Relaxed structures: La2Sc2BiSb

Films of La2Sc2BiSb with (100) faces were cut to different thicknesses. Each has the bulk's composition, and bare surfaces. The in-plane lattice was held at the bulk's, and all atoms relaxed.

La2Sc2BiSb (I4mm), relaxed in AM05 (SIESTA):
{"group": "I4mm", "cell": {"a": 4.534, "c": 16.749}, "sites": [["Bi", "2a", 0, 0, 0.204], ["La", "2a", 0, 0, 0.6518], ["La", "2a", 0, 0, 0.9993], ["Sb", "2a", 0, 0, 0.4518], ["Sc", "4b", 0, 0.5, 0.3315]]}

The (100) surface of La2Sc2BiSb (I4mm), 4.5 Å film, relaxed in r2SCAN (VASP):
12
Lattice="16.918 0 0 0 4.5734 0 0 0 15.2569" pbc="T T F"
Sc 5.534 0 6.437
La 8.447 2.287 6.405
Sc 14.085 0 6.544
La 2.596 2.287 6.516
Bi 11.914 2.287 6.54
Sb 16.126 2.287 6.726
Sb 7.667 0 8.531
Bi 3.456 0 8.717
La 11.055 0 8.741
Sc 5.626 2.287 8.713
Sc 13.993 2.287 8.82
La 16.906 0 8.852

The (100) surface of La2Sc2BiSb (I4mm), 4.5 Å film, relaxed in PBEsol (VASP):
12
Lattice="16.6702 0 0 0 4.5137 0 0 0 15.2569" pbc="T T F"
Sc 5.453 0 6.491
Sc 13.886 0 6.529
La 8.352 2.257 6.465
Bi 11.746 2.257 6.522
La 2.525 2.257 6.58
Sb 15.88 2.257 6.71
Sb 7.545 0 8.546
Bi 3.411 0 8.735
La 10.86 0 8.677
Sc 5.551 2.257 8.727
La 0.017 0 8.792
Sc 13.788 2.257 8.766

The (100) surface of La2Sc2BiSb (I4mm), 4.5 Å film, relaxed in AM05 (SIESTA):
12
Lattice="16.7489 0 0 0 4.5341 0 0 0 15.2569" pbc="T T F"
Sc 13.96 0 6.42
Bi 11.771 2.267 6.359
La 8.315 2.267 6.539
Sc 5.477 0 6.633
Sb 15.981 2.267 6.56
La 2.612 2.267 6.664
La 10.986 0 8.593
Sc 13.852 2.267 8.624
Sb 7.607 0 8.697
La 16.689 0 8.718
Sc 5.586 2.267 8.837
Bi 3.396 0 8.898

The (100) surface of La2Sc2BiSb (I4mm), 6.8 Å film, relaxed in r2SCAN (VASP):
18
Lattice="16.918 0 0 0 4.5734 0 0 0 17.5138" pbc="T T F"
Sc 14.07 0 6.365
Bi 11.973 2.287 6.432
Sc 5.571 0 6.523
La 2.559 2.287 6.502
Sb 16.063 2.287 6.514
La 8.482 2.287 6.562
La 0.03 0 8.757
Bi 3.425 0 8.757
Sb 7.64 0 8.757
La 11.027 0 8.757
Sc 5.601 2.287 8.757
Sc 14.029 2.287 8.757
Sc 5.571 0 10.99
La 2.559 2.287 11.011
La 8.482 2.287 10.952
Sb 16.063 2.287 11
Sc 14.07 0 11.149
Bi 11.973 2.287 11.081

The (100) surface of La2Sc2BiSb (I4mm), 6.8 Å film, relaxed in PBEsol (VASP):
18
Lattice="16.6702 0 0 0 4.5137 0 0 0 17.5138" pbc="T T F"
Sc 13.868 0 6.374
Bi 11.787 2.257 6.448
Sb 15.836 2.257 6.539
Sc 5.49 0 6.581
La 2.495 2.257 6.561
La 8.379 2.257 6.631
La 0.015 0 8.757
Bi 3.357 0 8.757
Sb 7.547 0 8.757
La 10.879 0 8.757
Sc 5.527 2.257 8.757
Sc 13.819 2.257 8.757
Sc 5.49 0 10.933
La 8.379 2.257 10.883
La 2.495 2.257 10.953
Sb 15.836 2.257 10.975
Sc 13.868 0 11.139
Bi 11.787 2.257 11.065

The (100) surface of La2Sc2BiSb (I4mm), 6.8 Å film, relaxed in AM05 (SIESTA):
18
Lattice="16.7489 0 0 0 4.5341 0 0 0 17.5138" pbc="T T F"
Sc 13.936 0 6.406
Bi 11.838 2.267 6.41
Sb 15.913 2.267 6.509
Sc 5.517 0 6.575
La 2.533 2.267 6.562
La 8.397 2.267 6.634
La 0.003 0 8.757
Bi 3.363 0 8.757
Sb 7.585 0 8.757
La 10.95 0 8.757
Sc 5.547 2.267 8.757
Sc 13.882 2.267 8.757
Sc 5.517 0 10.939
La 8.397 2.267 10.88
La 2.533 2.267 10.952
Sb 15.913 2.267 11.005
Sc 13.936 0 11.107
Bi 11.838 2.267 11.104

The (100) surface of La2Sc2BiSb (I4mm), 9.0 Å film, relaxed in r2SCAN (VASP):
24
Lattice="16.918 0 0 0 4.5734 0 0 0 19.7707" pbc="T T F"
Sc 14.099 0 6.324
Bi 11.986 2.287 6.332
Sc 5.556 0 6.508
La 2.601 2.287 6.512
La 8.433 2.287 6.545
Sb 16.094 2.287 6.466
La 11.005 0 8.625
La 0.037 0 8.73
Sc 14.04 2.287 8.675
Bi 3.44 0 8.815
Sb 7.612 0 8.777
Sc 5.583 2.287 8.814
Sc 14.042 0 10.957
La 8.496 2.287 11.041
Bi 11.899 2.287 10.956
Sb 16.071 2.287 10.993
Sc 5.581 0 11.096
La 2.546 2.287 11.146
La 16.892 0 13.225
Sb 7.635 0 13.305
La 11.06 0 13.258
Sc 14.015 2.287 13.263
Bi 3.527 0 13.439
Sc 5.64 2.287 13.447

The (100) surface of La2Sc2BiSb (I4mm), 9.0 Å film, relaxed in PBEsol (VASP):
24
Lattice="16.6702 0 0 0 4.5137 0 0 0 19.7707" pbc="T T F"
Sc 13.894 0 6.343
Bi 11.8 2.257 6.361
Sb 15.86 2.257 6.496
Sc 5.477 0 6.589
La 2.534 2.257 6.587
La 8.336 2.257 6.628
La 10.86 0 8.634
La 0.02 0 8.726
Sc 13.832 2.257 8.686
Bi 3.373 0 8.835
Sb 7.521 0 8.807
Sc 5.507 2.257 8.816
Bi 11.708 2.257 10.935
Sc 13.842 0 10.955
La 8.355 2.257 11.045
Sb 15.856 2.257 10.964
Sc 5.497 0 11.085
La 2.525 2.257 11.137
La 0.001 0 13.143
La 10.87 0 13.184
Sc 13.812 2.257 13.182
Sb 7.524 0 13.275
Bi 3.465 0 13.409
Sc 5.559 2.257 13.428

The (100) surface of La2Sc2BiSb (I4mm), 9.0 Å film, relaxed in AM05 (SIESTA):
24
Lattice="16.7489 0 0 0 4.5341 0 0 0 19.7707" pbc="T T F"
Sc 13.968 0 6.323
Bi 11.852 2.267 6.274
Sb 15.948 2.267 6.428
Sc 5.499 0 6.609
La 2.598 2.267 6.603
La 8.322 2.267 6.642
La 10.915 0 8.589
Sc 13.897 2.267 8.628
La 0.018 0 8.695
Sb 7.546 0 8.844
Bi 3.389 0 8.883
Sc 5.529 2.267 8.865
Sc 13.904 0 10.906
Bi 11.764 2.267 10.888
Sb 15.921 2.267 10.927
Sc 5.523 0 11.142
La 8.393 2.267 11.076
La 2.541 2.267 11.182
La 16.696 0 13.129
La 10.973 0 13.168
Sc 13.873 2.267 13.162
Sb 7.573 0 13.343
Sc 5.593 2.267 13.448
Bi 3.478 0 13.497
